Computed properties of AgAu3Sn2S4Te2 (P1)

This crystal was modelled from Ag2SnS2Te (Cmc21) by replacing 75% of the Ag by Au in an ordered pattern.

How was it computed?
VASP relaxed the cell in PBEsol, with PBE PAW potentials (S, Ag, Sn_d, Te, Au), a 450 eV cutoff, Gaussian smearing of 0.02 eV. That geometry also served for the hybrid HSE06 (VASP).

Computing times, on virtual CPUs of a shared Intel Xeon server
Method | k-points | One run
PBEsol (VASP) | 4×4×4 | not given
r2SCAN (GPAW) | 4×4×4 | 17 min on 8 CPUs
B3PW91 (VASP) | 2×2×2 | not given
HSE06 (VASP) | 2×2×2 | not given
One run is the wall time to compute the 12-atom cell from scratch, at fixed geometry with those k-points, plus any analysis of its bands, orbitals and charges, which differs between methods.

An atom moved by 1.1 Å as the cell relaxed, so its bonds may not be those that it was built with. Spin-orbit coupling is left out of the properties listed below, though the crystal holds Te. The formation energy's elemental references include the S8 molecule.

Where are the atoms?
The crystal is triclinic (P1). Its primitive cell in extended XYZ format, in Å:
12
Lattice="5.9644 -3.6955 -0.0326 6.0216 3.8013 -0.0108 -0.025 0.0211 6.9441" pbc="T T T"
S 8.078 -2.281 2.505
S 3.859 2.467 5.974
S 3.939 -2.398 2.202
S 8.04 2.532 5.779
Au 1.913 0.274 0.547
Au 10.037 -0.172 3.888
Au 10.007 1.19 6.476
Ag 1.991 -1.064 3.177
Sn 5.936 -1.27 3.046
Sn 5.986 1.393 6.526
Te 6.28 -1.342 5.861
Te 5.675 1.454 2.383

What does the calculation predict?
Method | Band gap (eV) | Formation energy (eV/atom) | Volume per atom (Å³) | Harmonic-mean electron mass (m_e)
PBEsol | 0.52 | −0.092 | 26.00 | 0.244
HSE06 | 1.31 | n/a | n/a | n/a

In PBEsol the gap is indirect; the valence edge is mainly Au d and S p; the conduction edge is mainly S p, Sn s and Te p.

What is known of its stability?
At 0 K, the machine-learned potential PET-OMAD-S+D3(BJ) finds it unstable, with imaginary vibration at the zone centre (down to 58i cm⁻¹).